Relaxed structures: GeSi2O6

Biaxial strain was applied to GeSi2O6 in the (100) plane. Positive strain is tensile. Indices refer to the conventional cell of the ordered crystal (C2). On the hexagonal axes of the simpler crystal in which Si and Ge aren't told apart, (100) is of the type {10-10}. The atoms and the rest of the lattice relaxed, so that the only stress is the imposed one.

GeSi2O6 (C2), -0.8% biaxial strain in the (100) plane, relaxed in PBEsol (VASP):
{"group": "C2", "cell": {"a": 8.707, "b": 4.892, "c": 5.467, "beta": 90.5}, "sites": [["Ge", "2b", 0, 0.4616, 0.5], ["O", "4c", 0.0638, 0.6678, 0.2617], ["O", "4c", 0.1459, 0.2517, 0.6112], ["O", "4c", 0.2123, 0.08, 0.0623], ["Si", "4c", 0.2301, 0.7698, 0.1638]]}

GeSi2O6 (C2), +0.8% biaxial strain in the (100) plane, relaxed in PBEsol (VASP):
{"group": "C2", "cell": {"a": 8.63, "b": 4.971, "c": 5.555, "beta": 90.82}, "sites": [["Ge", "2b", 0, 0.4696, 0.5], ["O", "4c", 0.0626, 0.6703, 0.2631], ["O", "4c", 0.1467, 0.2623, 0.6118], ["O", "4c", 0.211, 0.0659, 0.0491], ["Si", "4c", 0.2301, 0.7666, 0.1625]]}

GeSi2O6 (C2), +1.6% biaxial strain in the (100) plane, relaxed in PBEsol (VASP):
{"group": "C2", "cell": {"a": 8.599, "b": 5.01, "c": 5.599, "beta": 90.97}, "sites": [["Ge", "2b", 0, 0.4737, 0.5], ["O", "4c", 0.0625, 0.6721, 0.2643], ["O", "4c", 0.1464, 0.2673, 0.6131], ["O", "4c", 0.2109, 0.0587, 0.0426], ["Si", "4c", 0.2304, 0.7651, 0.1618]]}

GeSi2O6 (C2), +1.6% biaxial strain in the (100) plane, other dimensions held, relaxed in PBEsol (VASP):
{"group": "C2", "cell": {"a": 8.666, "b": 5.01, "c": 5.599, "beta": 90.66}, "sites": [["Ge", "2b", 0, 0.4728, 0.5], ["O", "4c", 0.0653, 0.6723, 0.2669], ["O", "4c", 0.1444, 0.267, 0.6159], ["O", "4c", 0.2116, 0.0592, 0.044], ["Si", "4c", 0.2317, 0.7652, 0.1623]]}
